Relaxed structures: ScBiFe2O6

In ScBiFe2O6, every Fe atom was replaced by Al, Ti or Mn. Each began in the structure of ScBiFe2O6, and the atoms and the lattice relaxed within its symmetry.

ScBiTi2O6 (R3), unstable to distortion according to a learned potential, relaxed in PBE (VASP):
{"group": "R3", "cell": {"a": 5.568, "c": 13.262}, "sites": [["Bi", "3a", 0, 0, 0.4702], ["O", "9b", 0.0009, 0.3709, 0.9607], ["O", "9b", 0.0927, 0.7424, 0.7874], ["Sc", "3a", 0, 0, 0.0068], ["Ti", "3a", 0, 0, 0.2271], ["Ti", "3a", 0, 0, 0.7054]]}

ScBiAl2O6 (R3), held on the lattice of ScBiFe2O6, relaxed in PBE (VASP):
{"group": "R3", "cell": {"a": 5.416, "c": 14.08}, "sites": [["Al", "3a", 0, 0, 0.2195], ["Al", "3a", 0, 0, 0.7185], ["Bi", "3a", 0, 0, 0.4962], ["O", "9b", 0.0615, 0.3409, 0.2867], ["O", "9b", 0.1097, 0.7611, 0.7834], ["Sc", "3a", 0, 0, 0.0095]]}
